CaCS3 (R-3c)

CaCS3 was built from CaCO3 (R-3c) by replacing O by S.

How was it computed?
VASP relaxed the cell in PBEsol, with PBE PAW potentials (C, S, Ca_sv), a 520 eV cutoff, Gaussian smearing of 0.02 eV. That geometry also served for the hybrid HSE06@PBE (GPAW).

Computing times, on virtual CPUs of a shared server
Method | k-points | One run
PBEsol (VASP) | 5×5×5 | not given
r2SCAN+rVV10 (VASP) | 5×5×5 | not given
HSE06@PBE (GPAW) | 3×3×3 | 2.1 min on 4 CPUs
One run is the wall time to compute the 10-atom cell from scratch, at fixed geometry with those k-points, plus any analysis of its bands, orbitals and charges, which differs between methods.

A machine-learned potential finds that this structure, once disturbed, distorts and gains at least 12 meV per atom. The HSE06@PBE k-mesh misses a band edge, which was reached by a step of 0.28 eV along the PBEsol bands. The formation energy's elemental references include diamond-cubic C and the S8 molecule.

Where are the atoms?
The crystal is trigonal (R-3c). Its primitive cell in JSON:
{"lattice_angstrom": [[3.0729, 5.3224, 0.0], [-3.0729, 5.3224, 0.0], [0.0, -3.5483, 6.7867]], "species": ["C", "C", "S", "S", "S", "S", "S", "S", "Ca", "Ca"], "fractional": [[0.25, 0.25, 0.75], [0.75, 0.75, 0.25], [0.25, 0.9722, 0.75], [0.5278, 0.25, 0.75], [0.0278, 0.4722, 0.25], [0.75, 0.0278, 0.25], [0.4722, 0.75, 0.25], [0.9722, 0.5278, 0.75], [0.0, 0.0, 0.0], [0.5, 0.5, 0.5]]}

What is known of its stability?
At 0 K, PBEsol finds it unstable, with imaginary vibration at the zone centre (down to 72i cm⁻¹).

What does the calculation predict?
Property | Method and value
Band gap (eV) | PBEsol gives 1.32, HSE06@PBE gives 2.44
Formation energy (eV/atom) | PBEsol gives −0.614
Volume per atom (Å³) | PBEsol gives 22.20
Bulk modulus (GPa) | PBEsol gives 39

In PBEsol the gap is indirect; the valence edge is mainly S p; the conduction edge is mainly C p and S p.